Relaxed structures: GaAl3O6

The amount of Si in GaAl3O6 was varied, by putting it in place of one Al atom (site 1 of 3) in cells of 40 and 20 atoms. In each cell the atoms and the lattice relaxed.

Si substituting for Al (site 1 of 3) in GaAl3O6 (R3), 8.33% Si, relaxed in PBE (VASP):
{"group": "R3", "cell": {"a": 9.775, "c": 13.278}, "sites": [["Al", "3a", 0, 0, 0.6453], ["Al", "3a", 0, 0, 0.8512], ["Al", "9b", 0.0006, 0.5029, 0.8511], ["Al", "9b", 0.1669, 0.3381, 0.9774], ["Al", "9b", 0.1681, 0.3368, 0.4842], ["Ga", "3a", 0, 0, 0.381], ["Ga", "9b", 0.1675, 0.8313, 0.6929], ["O", "9b", 0.011, 0.1757, 0.5775], ["O", "9b", 0.0151, 0.676, 0.5823], ["O", "9b", 0.0158, 0.8508, 0.0889], ["O", "9b", 0.0234, 0.3445, 0.0797], ["O", "9b", 0.1421, 0.6821, 0.0839], ["O", "9b", 0.1515, 0.1455, 0.7495], ["O", "9b", 0.1538, 0.0014, 0.2411], ["O", "9b", 0.163, 0.4884, 0.5794], ["Si", "3a", 0, 0, 0.1586]]}

Si substituting for Al (site 1 of 3) in GaAl3O6 (R3), 16.7% Si, spin-polarized, relaxed in PBE (VASP):
20
Lattice="2.4501 4.2438 0 2.4501 -4.2438 0 0 -2.8292 -8.8798" pbc="T T T"
Ga 2.45 -4.244 -8.397
O 1.487 -2.502 -7.699
O 3.873 -1.705 -7.699
O 1.99 -0.037 -7.699
Si 2.45 1.415 -6.827
Al 2.45 -1.415 -6.432
O 3.421 -2.873 -5.615
O 0.702 -1.526 -5.615
O 3.228 0.155 -5.615
Al 2.45 -4.244 -4.703
Ga 2.45 1.415 -4.006
O 1.805 -2.928 -3.372
O 4.084 -1.217 -3.372
O 1.462 -0.099 -3.372
Al 2.45 -1.415 -2.38
Al 2.45 -4.244 -1.989
O 3.263 -2.75 -1.22
O 0.887 -1.451 -1.22
O 3.201 -0.043 -1.22
Al 2.45 1.415 -0.349
